Magnetic moments of La2MnPdSi2 (P21/c)

The starting structure is that of LaPdSi (P21/c), with the Pd on one of its sites replaced by Mn.

Method
VASP relaxed the atoms and the lattice in PBE, with PBE PAW potentials (Si, Mn_pv, Pd, La), a 520 eV cutoff, Gaussian smearing of 0.1 eV and 3×5×3 k-points along the computed cell's own vectors. The spins are collinear and spin–orbit coupling is left out, so no moment has an orbital part. An atom's moment is the part within a sphere round it, so the atoms' moments needn't add up to the cell's. In a test, such moments on V to Ni lay typically 0.2 to 0.4 μB from measured ordered moments. In a test, a search of spin orders like the one below ended with antiparallel spins for three in four known antiferromagnets, and with parallel ones for seven in eight ferromagnets.

Computing times, on virtual CPUs of a shared Intel Xeon server
Method | k-points | Work | Runs | Total CPU time
PBE (VASP) | 3×5×3 | 1 cell of 24 atoms, relaxed | 6 | 9.6 h
A total includes any relaxation, mostly from another method's geometry, and further runs for band edges, spin states, other properties or references, whose cells and meshes can differ.

The PBE formation energy is against the pure elements, each relaxed by the same method, and has no fitted corrections. In a test on known compounds, such values lay typically 0.05 eV per atom from measured enthalpies, and over 0.18 in one case of ten. It doesn't show whether the crystal is stable against other compounds.

Results
Net spin moment of the 24-atom cell: PBE gives 0.00 μB
Formation energy: PBE gives −0.635 eV/atom
Volume: PBE gives 21.50 Å³ per atom

In PBE the state given has antiparallel spins that cancel, and no gap or one of under 0.1 eV. Its spins started with sizes of 4 μB on Mn. The crystal was first relaxed from a start with parallel spins, and two other patterns of signs were then tried at that geometry. The lower lay 39 meV per atom of Mn below the first state, so it was relaxed in its turn and is the one given. The first had parallel spins, with a net moment of 11.33 μB for this cell. An order that wasn't tried may lie lower. The relaxation kept the symmetry of the atoms and their starting spins. Any distortions of under 0.02 Å were then averaged out.

Structure
The crystal is monoclinic (P21/c). Its 24-atom cell in JSON:
{"lattice_angstrom": [[10.9801, 0.0, 0.1314], [0.0, 5.9289, 0.0], [-0.2697, 0.0, 7.9221]], "species": ["Si", "Si", "Si", "Si", "Si", "Si", "Si", "Si", "Mn", "Mn", "Mn", "Mn", "Pd", "Pd", "Pd", "Pd", "La", "La", "La", "La", "La", "La", "La", "La"], "fractional": [[0.4194, 0.1339, 0.5367], [0.5806, 0.8661, 0.4633], [0.5806, 0.6339, 0.9633], [0.4194, 0.3661, 0.0367], [0.8534, 0.3678, 0.628], [0.1466, 0.6322, 0.372], [0.1466, 0.8678, 0.872], [0.8534, 0.1322, 0.128], [0.3287, 0.1094, 0.8217], [0.6713, 0.8906, 0.1783], [0.6713, 0.6094, 0.6783], [0.3287, 0.3906, 0.3217], [0.9467, 0.1037, 0.8376], [0.0533, 0.8963, 0.1624], [0.0533, 0.6037, 0.6624], [0.9467, 0.3963, 0.3376], [0.8608, 0.6337, 0.9691], [0.1392, 0.3663, 0.0309], [0.1392, 0.1337, 0.5309], [0.8608, 0.8663, 0.4691], [0.6305, 0.1316, 0.8243], [0.3695, 0.8684, 0.1757], [0.3695, 0.6316, 0.6757], [0.6305, 0.3684, 0.3243]]}

Spin moments in μB, in the same order of atoms:
PBE: −0.04 0.04 0.04 −0.04 0.03 −0.03 −0.03 0.03 2.99 −2.99 −2.99 2.99 0.01 −0.01 −0.01 0.01 0.06 −0.06 −0.06 0.06 0.05 −0.05 −0.05 0.05